Relaxed structures: SrSO3

Films of SrSO3 with (010) faces were cut to different thicknesses. Each has the bulk's composition, and bare surfaces. The in-plane lattice was held at the bulk's, and all atoms relaxed.

The (010) surface of SrSO3 (P21/m), 7.9 Å film, relaxed in PBEsol:
15
Lattice="6.2548 0 0 -1.2114 4.2331 0 0 0 20.6715" pbc="T T F"
O 2.28 0.391 6.606
S 1.108 0.305 7.566
Sr 4.02 1.513 7.913
O -0.301 3.049 7.927
O 1.706 0.89 8.901
O 3.168 3.533 9.12
O 5.021 1.285 10.336
Sr 0.811 2.868 10.336
S 4.015 3.985 10.336
O 3.168 3.533 11.551
O 1.706 0.89 11.77
O -0.301 3.049 12.744
Sr 4.02 1.513 12.758
S 1.108 0.305 13.105
O 2.28 0.391 14.065

The (010) surface of SrSO3 (P21/m), 10.5 Å film, relaxed in PBEsol:
20
Lattice="6.2548 0 0 -1.2114 4.2331 0 0 0 23.2965" pbc="T T F"
O 2.427 0.369 6.606
S 1.256 0.248 7.559
Sr 4.179 1.462 7.934
O -0.124 2.983 7.902
O 1.844 0.82 8.909
O 3.325 3.491 9.095
Sr 0.956 2.798 10.265
O 5.151 1.224 10.368
S 4.112 3.921 10.372
O 3.221 3.436 11.518
O 1.822 0.797 11.778
S 0.931 0.312 12.924
O -0.108 3.009 12.928
Sr 4.088 1.435 13.031
O 1.718 0.742 14.201
O 3.2 3.413 14.387
O 5.167 1.25 15.394
Sr 0.864 2.771 15.362
S 3.787 3.985 15.737
O 2.617 3.864 16.69

The (010) surface of SrSO3 (P21/m), 13.1 Å film, relaxed in PBEsol:
25
Lattice="6.2548 0 0 -1.2114 4.2331 0 0 0 25.9214" pbc="T T F"
O 2.34 0.381 6.607
S 1.164 0.276 7.558
Sr 4.077 1.498 7.933
O -0.226 3.015 7.914
O 1.749 0.859 8.903
O 3.229 3.529 9.103
Sr 0.859 2.833 10.286
O 5.054 1.26 10.379
S 4.029 3.957 10.369
O 3.15 3.469 11.527
O 1.732 0.813 11.75
S 0.891 0.358 12.961
Sr 4.01 1.474 12.961
O -0.19 3.053 12.961
O 1.732 0.813 14.171
O 3.15 3.469 14.394
O 5.054 1.26 15.543
Sr 0.859 2.833 15.635
S 4.029 3.957 15.553
O 3.229 3.529 16.818
O 1.749 0.859 17.019
Sr 4.077 1.498 17.989
O -0.226 3.015 18.007
S 1.164 0.276 18.364
O 2.34 0.381 19.314

The (010) surface of SrSO3 (P21/m), 15.7 Å film, relaxed in PBEsol:
30
Lattice="6.2548 0 0 -1.2114 4.2331 0 0 0 28.5464" pbc="T T F"
O 2.452 0.355 6.607
S 1.279 0.242 7.559
Sr 4.195 1.463 7.932
O -0.106 2.979 7.911
O 1.865 0.821 8.906
O 3.345 3.494 9.097
Sr 0.974 2.795 10.28
O 5.168 1.224 10.378
S 4.138 3.921 10.369
O 3.253 3.431 11.52
O 1.838 0.771 11.759
S 0.982 0.321 12.956
Sr 4.111 1.439 12.984
O -0.085 3.015 12.978
O 1.803 0.783 14.181
O 3.24 3.45 14.366
O 5.129 1.218 15.568
Sr 0.932 2.794 15.563
S 4.062 3.913 15.59
O 3.205 3.462 16.787
O 1.791 0.802 17.026
S 0.905 0.312 18.178
O -0.124 3.009 18.169
Sr 4.07 1.439 18.266
O 1.698 0.739 19.45
O 3.178 3.412 19.641
O 5.149 1.254 20.635
Sr 0.849 2.77 20.614
S 3.765 3.991 20.987
O 2.592 3.879 21.94
